Orthorhombic CoPtMn from first principles

This crystal was modelled from CoPtNi (Imm2) by replacing Ni by Mn.

PBEsol: plane-wave DFT (our DFT code), gave the structure
PET-OMat-S: machine-learned potential, relaxed for itself

Computing times, on virtual CPUs of a shared AMD EPYC server
Method | k-points | One run
PBEsol (our DFT code) | 14×14×14 | 2.4 min on 1 CPU
PET-OMat-S | n/a | under 1 s on 1 CPU
PBEsol+DMFT (w2dynamics) | 16×16×16 | not given
One run is the wall time to compute the 3-atom cell from scratch, at fixed geometry with those k-points, plus any analysis of its bands, orbitals and charges, which differs between methods. DMFT's k-points and times are for primitive cells, which can have fewer atoms, and one run covers its bands and all the iterations of its loop.

The formation energy's elemental references include antiferromagnetic fcc Mn. Bulk CoPtMn was computed with parallel spins. At its relaxed geometry under PBEsol, one antiparallel start ends about 20 meV per magnetic atom higher, and no other order was tried.

Formation energy (eV/atom): PET-OMat-S gives −0.131
Volume per atom (Å³): PET-OMat-S gives 11.96
Bulk modulus (GPa): PET-OMat-S gives 306

All-electron PBEsol in the program FLEUR has no result, as it didn't converge within the allowed steps. r2SCAN in our DFT code has no result, as its relaxation didn't settle in 14 steps. Dynamical mean-field theory (PBEsol+DMFT in w2dynamics; U = 7.3 eV and J = 0.88 eV on Co d; U = 6 eV and J = 0.76 eV on Mn d) describes the paramagnet at 600 K. Such results depend on U and J. The paramagnet is a bad metal, in which d electrons of Mn scatter too strongly to form quasiparticles, so it has no mass enhancement. It has unscreened d moments of up to 2.9 μB.

At 0 K, PBEsol finds no imaginary vibration at the zone centre.

The crystal is orthorhombic (Imm2). Its primitive cell in extended XYZ format, in Å:
3
Lattice="-2.618 0 0 0 3.5906 0 1.309 -1.7953 -3.9087" pbc="T T T"
Co 0 0 -0.006
Mn -1.309 1.795 -1.221
Pt 0 0 -2.572